Computed properties of ScRhZn3Cd (R3m)

This crystal was built from ScRhZn4 (F-43m) by replacing 25% of the Zn by Cd in an ordered pattern.

The geometry is from HSE06 (our DFT code, 420 eV cutoff) under symmetry constraints. Single-point runs followed with RPA@r2SCAN (VASP). Values from r2SCAN (our DFT code) and the machine-learned potential PET-OMAD-S follow a separate relaxation.

Computing times, on virtual CPUs of a shared AMD EPYC server
Method | k-points | One run
HSE06 (our DFT code) | 7×7×7 | 45 s on 4 CPUs
HSE06 (VASP) | 3×3×3 | not given
r2SCAN (our DFT code) | 7×7×7 | 37 s on 1 CPU
SCAN (GPAW) | 7×7×7 | not given
mBEEF (VASP) | 7×7×7 | not given
HSE12 (VASP) | 4×4×4 | not given
RPA@r2SCAN (VASP) | n/a | not given
PET-OMAD-S | n/a | under 1 s on 1 CPU
PBEsol+DMFT (w2dynamics) | 10×10×10 | not given
One run is the wall time to compute the 6-atom cell from scratch, at fixed geometry with those k-points, plus any analysis of its bands, orbitals and charges, which differs between methods. Semilocal runs correct the energies, forces and stresses of HSE06 (VASP) for a coarse k-mesh, and a single run's time leaves them out. The RPA's time for a cell covers about twenty starts of its program, on the primitive cell and several k-meshes, which count as one run. DMFT's k-points and times are for primitive cells, which can have fewer atoms, and one run covers its bands and all the iterations of its loop.

The RPA's numerical error is about 5 meV per atom in a crystal with a clear gap and 15 in one without, or at times three times that, so it doesn't resolve smaller differences.

Trigonal, R3m (No. 160, hexagonal axes), with a = 5.064 Å, c = 12.865 Å
Sc 3a (0, 0, 0.0036)
Cd 3a (0, 0, 0.6256)
Zn 9b (0.0010, 0.5005, 0.1273)
Rh 3a (0, 0, 0.2389)

Band gap (eV): HSE06 gives 0.35, r2SCAN gives 0.35
Formation energy (eV/atom): HSE06 gives −0.412, r2SCAN gives −0.391, RPA@r2SCAN gives −0.367, PET-OMAD-S gives −0.352
Volume per atom (Å³): HSE06 gives 15.88, r2SCAN gives 15.61, PET-OMAD-S gives 15.28
Bulk modulus (GPa): PET-OMAD-S gives 125
Harmonic-mean electron mass (m_e): r2SCAN gives 1.030
Harmonic-mean hole mass (m_e): r2SCAN gives 0.15
Shear modulus (GPa): PET-OMAD-S gives 65
Debye temperature from elasticity (K): PET-OMAD-S gives 374

In HSE06 the gap is indirect. Dynamical mean-field theory (PBEsol+DMFT in w2dynamics; U = 4.5 eV and J = 0.67 eV on Rh d) describes the paramagnet at 600 K. Such results depend on U and J, and a gap is typically 0.6 eV off. The paramagnet is an insulator, whose states are 14% Rh d just below the gap and 16% just above. It has a gap of about 0.3 eV and no large unscreened d moment.

At 0 K, PBEsol in our DFT code finds no imaginary vibration at the zone centre.